Crystal record: MgCoGaO4 (Imma)

MgCoGaO4 was modelled from MgVGaO4 (Imma) by replacing V by Co.

We optimised the atoms and lattice with plane-wave r2SCAN in VASP, keeping the symmetry. For comparison we relaxed it with PBEsol (VASP) and the machine-learned potential MACE-MPA-0.

Computing times, on virtual CPUs of a shared Intel Xeon server
Method | k-points | One run
r2SCAN (VASP) | 8×8×8 | 3.9 min on 16 CPUs
PBEsol (VASP) | 8×8×8 | 2.2 min on 4 CPUs
MACE-MPA-0 | n/a | under 1 s on 1 CPU
One run is the wall time to compute the 14-atom cell from scratch, at fixed geometry with those k-points, plus any analysis of its bands, orbitals and charges, which differs between methods.

The properties listed below are for a state with no moment on Co. Optical values are for the mean permittivity over polarisations, from direct transitions, broadened by 0.1 eV or more, and lack excitons, local fields and phonons. They have a k-mesh of their own (12×12×12), which can leave them a few per cent off. The onset of absorption is not the band gap. In tests on known crystals, it was typically 23% too low in PBEsol and 8% too low in r2SCAN. In tests on transparent crystals, the index at 589 nm was typically 11% too high in PBEsol and 6% too high in r2SCAN.

Orthorhombic, Imma (No. 74), with a = 5.721 Å, b = 5.789 Å, c = 8.165 Å
O 8h (0, 0.011, 0.235), 8i (0.228, 3/4, 0.001)
Mg 4c (1/4, 1/4, 1/4)
Co 4a (0, 0, 0)
Ga 4e (0, 1/4, 0.638)

Mg has 6 O at 1.99 to 2.05 Å; Ga has 4 O at 1.83 to 1.92 Å; Co has 6 O at 1.92 to 1.95 Å.

At 0 K, MACE-MPA-0 finds no imaginary vibration at the zone centre.

Property | r2SCAN | PBEsol | MACE-MPA-0
Band gap (eV) | 1.17 | 0.21 | n/a
Formation energy (eV/atom) | −2.133 | −1.921 | n/a
Volume per atom (Å³) | 9.66 | 9.62 | 10.14
Onset of strong absorption (10 per μm), in eV | 2.94 | n/a | n/a
Reflectance at 589 nm (%) | 18.1 | 19.6 | n/a
Refractive index at 589 nm | 2.45 | 2.44 | n/a

In r2SCAN the gap is direct; the valence edge is mainly Co d and O p; the conduction edge is mainly Co d. In Quantum ESPRESSO, PBEsol gives a band gap of 0.32 eV (while in VASP it gives 0.21 eV). PBEsol+DMFT in the program w2dynamics has no result, as its moments came out too far above those with which the cell was relaxed.